Relaxed structures: Ba3BAsO3

The amount of F in Ba3BAsO3 was varied, by putting it in place of one O atom in cells of 48 and 16 atoms. In each cell the atoms and the lattice relaxed.

F substituting for O in Ba3BAsO3 (P63/mmc), 5.56% F, relaxed in PBE:
{"group": "Amm2", "cell": {"a": 13.973, "b": 16.691, "c": 9.646}, "sites": [["As", "4c", 0.2491, 0, 0.0016], ["As", "8f", 0.248, 0.1655, 0.5011], ["B", "2a", 0, 0, 0.316], ["B", "2b", 0.5, 0, 0.6686], ["B", "4d", 0, 0.1658, 0.8295], ["B", "4e", 0.5, 0.1667, 0.1682], ["Ba", "2a", 0, 0, 0.9924], ["Ba", "2b", 0.5, 0, 0.0015], ["Ba", "4c", 0.1572, 0, 0.6787], ["Ba", "4c", 0.3519, 0, 0.3348], ["Ba", "4d", 0, 0.1725, 0.5007], ["Ba", "4e", 0.5, 0.1659, 0.5017], ["Ba", "8f", 0.1525, 0.1676, 0.1652], ["Ba", "8f", 0.3531, 0.1677, 0.8351], ["F", "2a", 0, 0, 0.4715], ["O", "2b", 0.5, 0, 0.5237], ["O", "4d", 0, 0.0734, 0.261], ["O", "4d", 0, 0.0934, 0.7557], ["O", "4d", 0, 0.1653, 0.9746], ["O", "4d", 0, 0.2389, 0.7584], ["O", "4e", 0.5, 0.0726, 0.741], ["O", "4e", 0.5, 0.0942, 0.2405], ["O", "4e", 0.5, 0.1669, 0.0233], ["O", "4e", 0.5, 0.2392, 0.2408]]}

F substituting for O in Ba3BAsO3 (P63/mmc), 16.7% F, spin-polarized, relaxed in PBE:
16
Lattice="5.5902 0.0171 0 -2.7803 4.8156 0 0 0 13.9967" pbc="T T T"
As 0.04 0.023 0.048
Ba 0.104 3.271 1.172
O 2.726 0.154 3.499
B 2.573 1.486 3.499
F 3.876 2.238 3.499
O 1.496 2.284 3.499
Ba 2.747 4.797 3.499
Ba 0.104 3.271 5.826
As 0.04 0.023 6.951
Ba 2.846 1.643 8.452
Ba 0.047 0.027 10.498
O -1.156 2.543 10.498
O 1.266 2.544 10.498
B 0.056 3.243 10.498
O 0.056 4.64 10.498
Ba 2.846 1.643 12.543
